Computed properties of Co6PtNi2 (P-3m1)

This crystal was modelled from Fe6PtNi2 (P-3m1; itself made from Fe2Ni by substitution) by replacing Fe by Co.

We optimised the atoms and lattice with plane-wave PBEsol in our DFT code, keeping the symmetry. We then ran r2SCAN (GPAW) on the result. For comparison we relaxed it with the hybrid HSE06 (our DFT code) and the machine-learned potential PET-OMat-S.

Computing times, on virtual CPUs of a shared AMD EPYC server
Method | k-points | One run
PBEsol (our DFT code) | 15×15×2 | 76 s on 1 CPU
r2SCAN (GPAW) | 15×15×2 | not given
MN15-L (VASP) | 15×15×2 | not given
HSE06 (our DFT code) | 14×14×2 | 55 s on 16 CPUs
HISS (our DFT code) | 14×14×2 | 75 s on 16 CPUs
PET-OMat-S | n/a | under 1 s on 1 CPU
One run is the wall time to compute the 9-atom cell from scratch, at fixed geometry with those k-points, plus any analysis of its bands, orbitals and charges, which differs between methods.

HSE06 tends to make a metal's bands too wide and its moments too large, so a GGA is often nearer to measurement. The density of states is a broadened average over interpolated bands, and can be 20% or more from the value at the Fermi level itself. Bulk Co6PtNi2 was computed with parallel spins. At its relaxed geometry under PBEsol, one antiparallel start ends within 15 meV per magnetic atom, so the true order is left open. A review of the runs doubts the density of states and spin moment per atom from HSE06 (our DFT code), as the run may have ended in a false, metastable or unconverged electronic or spin state.

data_Co6PtNi2
_symmetry_space_group_name_H-M 'P-3m1'
_symmetry_Int_Tables_number 164
_cell_length_a 2.522
_cell_length_b 2.522
_cell_length_c 18.206
_cell_angle_alpha 90
_cell_angle_beta 90
_cell_angle_gamma 120
loop_
_atom_site_label
_atom_site_fract_x
_atom_site_fract_y
_atom_site_fract_z
Co1 0.6667 0.3333 0.1227
Co2 0.3333 0.6667 0.228
Co3 0.6667 0.3333 0.447
Ni1 0 0 0.3376
Pt1 0 0 0

Formation energy (eV/atom): PBEsol gives 0.048, HSE06 gives −0.139, PET-OMat-S gives 0.037
Spin moment per atom (μB): PBEsol gives 1.27, HSE06 gives 1.53, r2SCAN gives 1.40
Volume per atom (Å³): PBEsol gives 11.14, HSE06 gives 12.28, PET-OMat-S gives 11.58
Bulk modulus (GPa): PET-OMat-S gives 178
Density of states at E_F (states/eV per atom): PBEsol gives 0.90, HSE06 gives 0.46, r2SCAN gives 0.80

It has no band gap in PBEsol, and the states at the Fermi level are mainly Co d and Ni d. It has none in HSE06 or HISS either.

At 0 K, PET-OMat-S finds no imaginary vibration at the zone centre. In PBEsol it is unstable against its elements.